Relaxed structures: In2PSb

Films of In2PSb with (010) faces were cut to different thicknesses. Each has the bulk's composition, and bare surfaces. Indices refer to the conventional cell of the ordered crystal (Cm). On the cubic axes of the simpler crystal in which P and Sb aren't told apart, (010) is of the type {110}. The in-plane lattice was held at the bulk's, and all atoms relaxed.

In2PSb (Cm), relaxed in HSE06:
{"group": "Cm", "cell": {"a": 14.548, "b": 4.396, "c": 7.627, "beta": 100.08}, "sites": [["In", "2a", 0.2314, 0, 0.7491], ["In", "2a", 0.2455, 0.5, 0.2122], ["In", "2a", 0.4775, 0, 0.4552], ["In", "2a", 0.4998, 0.5, 0.9997], ["P", "2a", 0.1799, 0, 0.0524], ["P", "2a", 0.4248, 0.5, 0.2823], ["Sb", "2a", 0.1731, 0.5, 0.533], ["Sb", "2a", 0.4274, 0, 0.7958]]}

In2PSb (Cm), relaxed in PBEsol:
{"group": "Cm", "cell": {"a": 14.493, "b": 4.376, "c": 7.602, "beta": 100.09}, "sites": [["In", "2a", 0.0001, 0, 0.0001], ["In", "2a", 0.2311, 0, 0.7501], ["In", "2a", 0.2458, 0.5, 0.2119], ["In", "2a", 0.4773, 0, 0.4546], ["P", "2a", 0.1799, 0, 0.0533], ["P", "2a", 0.425, 0.5, 0.2819], ["Sb", "2a", 0.1731, 0.5, 0.5325], ["Sb", "2a", 0.4272, 0, 0.7953]]}

The (010) surface of In2PSb (Cm), 4.4 Å film, relaxed in HSE06:
16
Lattice="7.6406 0.014 0 -2.5267 14.3337 0 0 0 15.19" pbc="T T F"
Sb 1.564 1.309 5.921
Sb 1.639 11.856 5.952
P 6.668 4.857 6.53
P 4.194 8.279 6.559
In 3.835 0.095 7.044
In 3.856 10.688 7.238
In 1.142 3.718 7.32
In 6.255 7.151 7.51
In 4.991 14.318 7.68
In -0.121 10.885 7.869
In 5.119 3.521 7.952
In 2.572 7.262 8.145
P 5.458 1.112 8.63
P 5.405 12.024 8.66
Sb 2.903 4.689 9.237
Sb 0.3 8.476 9.268

The (010) surface of In2PSb (Cm), 4.4 Å film, relaxed in PBEsol:
16
Lattice="7.6054 0.0028 0 -2.536 14.2666 0 0 0 15.19" pbc="T T F"
Sb 1.558 1.292 5.939
Sb 1.623 11.81 5.96
P 6.631 4.817 6.495
P 4.169 8.241 6.512
In 3.816 0.09 7.091
In 1.123 3.695 7.331
In 3.823 10.627 7.253
In 6.206 7.1 7.494
In 4.938 14.233 7.695
In 5.091 3.494 7.936
In -0.145 10.829 7.858
In 2.548 7.223 8.099
P 5.437 1.108 8.677
P 5.363 11.951 8.695
Sb 2.891 4.676 9.229
Sb 0.291 8.425 9.25

The (010) surface of In2PSb (Cm), 4.4 Å film, relaxed in r2SCAN:
16
Lattice="7.6358 -0.0021 0 -2.5554 14.339 0 0 0 15.19" pbc="T T F"
Sb 1.563 1.307 5.914
Sb 1.614 11.852 5.943
P 6.655 4.844 6.522
P 4.176 8.271 6.55
In 3.831 0.085 7.047
In 3.829 10.679 7.238
In 1.131 3.714 7.321
In 6.234 7.137 7.51
In 4.956 14.307 7.679
In -0.146 10.883 7.868
In 5.106 3.51 7.951
In 2.554 7.255 8.143
P 5.454 1.101 8.639
P 5.378 12.014 8.667
Sb 2.892 4.683 9.246
Sb 0.285 8.477 9.276

The (010) surface of In2PSb (Cm), 6.6 Å film, relaxed in HSE06:
24
Lattice="7.6406 0.014 0 -2.5267 14.3337 0 0 0 17.378" pbc="T T F"
Sb 1.294 0.983 6.126
Sb 1.535 11.812 6.122
P 6.343 4.627 6.387
P 4.073 8.272 6.382
In 0.989 3.675 6.831
In 3.87 0.159 6.909
In 6.245 7.099 6.889
In 4.007 10.736 6.94
In 0.208 0.204 8.689
P 5.409 1.182 8.689
In 5.449 3.795 8.689
Sb 2.797 4.793 8.689
In 3.088 7.616 8.689
Sb 0.357 8.375 8.689
In 0.337 11.216 8.689
P 5.46 11.934 8.689
In 4.007 10.736 10.437
In 3.871 0.159 10.469
In 0.989 3.675 10.547
In 6.245 7.099 10.489
P 6.343 4.627 10.99
P 4.073 8.272 10.996
Sb 1.294 0.983 11.251
Sb 1.535 11.811 11.255

The (010) surface of In2PSb (Cm), 6.6 Å film, relaxed in PBEsol:
24
Lattice="7.6054 0.0028 0 -2.536 14.2666 0 0 0 17.378" pbc="T T F"
Sb 1.276 0.965 6.129
Sb 1.507 11.74 6.12
P 6.286 4.586 6.38
P 4.042 8.224 6.367
In 3.842 0.145 6.928
In 0.962 3.648 6.856
In 6.206 7.05 6.911
In 3.974 10.677 6.957
In 0.216 0.213 8.688
P 5.39 1.17 8.689
In 5.428 3.773 8.689
Sb 2.782 4.779 8.69
In 3.1 7.6 8.689
Sb 0.364 8.346 8.689
In 0.34 11.185 8.688
P 5.432 11.877 8.688
In 3.841 0.145 10.448
In 3.975 10.678 10.42
In 0.962 3.647 10.523
In 6.207 7.051 10.467
P 6.286 4.586 10.999
P 4.042 8.224 11.01
Sb 1.275 0.964 11.249
Sb 1.507 11.74 11.256

The (010) surface of In2PSb (Cm), 6.6 Å film, relaxed in r2SCAN:
24
Lattice="7.6358 -0.0021 0 -2.5554 14.339 0 0 0 17.378" pbc="T T F"
Sb 1.284 0.975 6.115
Sb 1.512 11.807 6.111
P 6.319 4.609 6.378
P 4.055 8.264 6.372
In 0.971 3.668 6.825
In 3.865 0.153 6.902
In 6.226 7.084 6.884
In 3.987 10.73 6.934
In 0.212 0.209 8.688
P 5.404 1.17 8.689
In 5.436 3.784 8.689
Sb 2.781 4.788 8.689
In 3.082 7.616 8.689
Sb 0.346 8.378 8.689
In 0.326 11.225 8.689
P 5.44 11.927 8.689
In 3.987 10.73 10.443
In 3.867 0.152 10.477
In 6.226 7.083 10.493
In 0.971 3.668 10.552
P 6.319 4.609 10.999
P 4.055 8.264 11.006
Sb 1.284 0.974 11.261
Sb 1.512 11.806 11.266

The (010) surface of In2PSb (Cm), 8.8 Å film, relaxed in HSE06:
32
Lattice="7.6406 0.014 0 -2.5267 14.3337 0 0 0 19.5661" pbc="T T F"
Sb 1.346 1.01 6.046
Sb 1.504 11.846 6.053
P 6.394 4.61 6.398
P 4.036 8.251 6.404
In 1.021 3.65 6.943
In 6.179 7.05 7.011
In 3.825 0.132 7.053
In 3.862 10.682 7.07
In 0.128 11.116 8.437
In 0.135 0.137 8.476
In 5.472 3.752 8.63
In 2.965 7.54 8.608
P 5.326 11.893 8.748
P 5.404 1.162 8.757
Sb 2.819 4.74 8.78
Sb 0.251 8.317 8.775
Sb 1.514 1.15 10.791
P 6.589 4.726 10.817
P 4.141 8.329 10.809
Sb 1.555 11.907 10.786
In 4.209 10.919 10.936
In 4.229 0.373 10.958
In 1.392 3.949 11.128
In -1.129 7.304 11.09
In 5.125 3.516 12.496
In 2.561 7.299 12.513
In -0.242 10.817 12.622
In 4.916 14.217 12.555
P 5.3 1.084 13.161
P 5.13 11.776 13.167
Sb 2.767 4.679 13.513
Sb 0.082 8.177 13.519

The (010) surface of In2PSb (Cm), 8.8 Å film, relaxed in PBEsol:
32
Lattice="7.6054 0.0028 0 -2.536 14.2666 0 0 0 19.5661" pbc="T T F"
Sb 1.335 0.99 6.058
Sb 1.48 11.787 6.056
P 6.344 4.567 6.391
P 4.003 8.205 6.387
In 0.997 3.62 6.972
In 6.132 6.999 7.033
In 3.798 0.119 7.093
In 3.822 10.621 7.096
In 0.115 11.076 8.438
In 0.139 0.141 8.488
In 5.451 3.728 8.634
In 2.953 7.508 8.598
P 5.386 1.152 8.777
Sb 2.804 4.715 8.787
Sb 0.246 8.284 8.778
P 5.288 11.833 8.762
Sb 1.514 1.151 10.787
P 6.556 4.7 10.803
P 4.118 8.285 10.788
Sb 1.536 11.848 10.778
In 4.183 10.861 10.932
In 4.221 0.375 10.967
In 1.383 3.942 11.128
In -1.129 7.274 11.077
In 5.09 3.487 12.469
In 2.53 7.253 12.473
In 4.865 14.132 12.533
In -0.271 10.753 12.594
P 5.271 1.072 13.179
P 5.076 11.7 13.175
Sb 2.748 4.653 13.509
Sb 0.067 8.123 13.508

The (010) surface of In2PSb (Cm), 8.8 Å film, relaxed in r2SCAN:
32
Lattice="7.6358 -0.0021 0 -2.5554 14.339 0 0 0 19.5661" pbc="T T F"
Sb 1.338 1 6.034
Sb 1.48 11.843 6.039
P 6.371 4.59 6.383
P 4.016 8.243 6.388
In 1.004 3.643 6.931
In 3.822 0.126 7.044
In 6.157 7.033 7
In 3.838 10.676 7.061
In 0.11 11.124 8.434
In 0.138 0.14 8.477
In 5.463 3.741 8.627
In 2.952 7.538 8.6
P 5.3 11.884 8.749
P 5.401 1.15 8.758
Sb 2.807 4.733 8.771
Sb 0.236 8.32 8.767
Sb 1.513 1.15 10.799
P 6.577 4.715 10.816
P 4.123 8.32 10.808
Sb 1.529 11.903 10.795
In 4.185 10.91 10.939
In 4.23 0.368 10.966
In 1.387 3.954 11.131
In -1.14 7.309 11.088
In 5.116 3.506 12.504
In 2.545 7.295 12.522
In -0.273 10.812 12.634
In 4.879 14.203 12.566
P 5.294 1.074 13.178
P 5.094 11.76 13.182
Sb 2.757 4.673 13.527
Sb 0.06 8.169 13.531

The (010) surface of In2PSb (Cm), 10.9 Å film, relaxed in HSE06:
40
Lattice="7.6406 0.014 0 -2.5267 14.3337 0 0 0 21.7542" pbc="T T F"
Sb 1.302 0.964 6.072
Sb 1.504 11.831 6.083
P 6.306 4.564 6.422
P 3.989 8.231 6.443
In 0.95 3.624 6.876
In 3.804 0.123 7.041
In 6.138 7.019 6.953
In 3.872 10.668 7.068
In 0.126 0.124 8.537
In 0.175 11.125 8.511
Sb 0.257 8.313 8.644
P 5.386 1.155 8.743
In 5.409 3.738 8.691
Sb 2.773 4.747 8.656
In 2.966 7.551 8.695
P 5.358 11.885 8.727
In 4.191 0.346 10.877
Sb 1.434 1.069 10.877
In 1.271 3.884 10.877
P 6.472 4.689 10.877
In -1.143 7.279 10.877
P 4.137 8.334 10.877
In 4.274 10.929 10.877
Sb 1.577 11.867 10.877
P 5.386 1.155 13.011
P 5.358 11.885 13.027
In 5.409 3.738 13.063
Sb 2.773 4.747 13.098
In 2.966 7.551 13.059
Sb 0.257 8.313 13.11
In 0.126 0.124 13.216
In 0.175 11.125 13.242
In 3.804 0.123 14.712
In 3.872 10.668 14.686
In 6.138 7.019 14.801
In 0.95 3.624 14.878
P 6.306 4.564 15.332
P 3.989 8.231 15.311
Sb 1.302 0.964 15.681
Sb 1.504 11.831 15.671

The (010) surface of In2PSb (Cm), 10.9 Å film, relaxed in PBEsol:
40
Lattice="7.6054 0.0028 0 -2.536 14.2666 0 0 0 21.7542" pbc="T T F"
Sb 1.291 0.947 6.083
Sb 1.476 11.765 6.091
P 6.249 4.518 6.424
P 3.948 8.178 6.44
In 0.923 3.594 6.91
In 6.087 6.964 6.984
In 3.778 0.109 7.076
In 3.83 10.604 7.097
In 0.132 0.129 8.546
In 0.163 11.084 8.518
Sb 0.252 8.279 8.648
In 5.384 3.714 8.704
Sb 2.757 4.727 8.663
In 2.955 7.524 8.706
P 5.321 11.826 8.736
P 5.369 1.143 8.755
In 4.177 0.337 10.877
Sb 1.433 1.063 10.877
In 1.258 3.869 10.877
P 6.434 4.662 10.877
In -1.138 7.248 10.877
P 4.12 8.294 10.877
In 4.25 10.873 10.877
Sb 1.56 11.8 10.877
P 5.37 1.143 12.999
In 5.384 3.714 13.05
In 2.955 7.524 13.048
P 5.321 11.826 13.018
Sb 2.757 4.727 13.091
Sb 0.252 8.279 13.106
In 0.132 0.129 13.208
In 0.163 11.084 13.236
In 3.778 0.108 14.677
In 3.83 10.603 14.657
In 0.923 3.594 14.844
In 6.087 6.963 14.77
P 6.249 4.517 15.329
P 3.948 8.178 15.314
Sb 1.292 0.947 15.67
Sb 1.476 11.765 15.663

The (010) surface of In2PSb (Cm), 10.9 Å film, relaxed in r2SCAN:
40
Lattice="7.6358 -0.0021 0 -2.5554 14.339 0 0 0 21.7542" pbc="T T F"
Sb 1.293 0.955 6.054
Sb 1.48 11.827 6.064
P 6.28 4.543 6.407
P 3.967 8.22 6.426
In 0.931 3.615 6.864
In 6.115 7 6.941
In 3.8 0.116 7.027
In 3.849 10.66 7.055
In 0.127 0.126 8.531
In 0.159 11.132 8.503
Sb 2.758 4.742 8.647
Sb 0.243 8.315 8.634
P 5.382 1.143 8.738
In 5.396 3.727 8.688
In 2.955 7.55 8.69
P 5.334 11.875 8.721
In 4.188 0.338 10.877
Sb 1.432 1.068 10.877
In 1.26 3.886 10.877
P 6.455 4.678 10.877
In -1.15 7.285 10.877
P 4.125 8.327 10.877
In 4.256 10.922 10.877
Sb 1.558 11.862 10.877
P 5.382 1.143 13.016
P 5.334 11.875 13.033
In 5.396 3.727 13.066
Sb 2.758 4.742 13.107
In 2.955 7.55 13.064
Sb 0.243 8.315 13.12
In 0.127 0.126 13.222
In 0.159 11.132 13.25
In 3.8 0.116 14.727
In 3.849 10.66 14.699
In 6.115 7 14.812
In 0.931 3.615 14.89
P 6.28 4.543 15.347
P 3.967 8.22 15.327
Sb 1.293 0.955 15.699
Sb 1.48 11.827 15.689
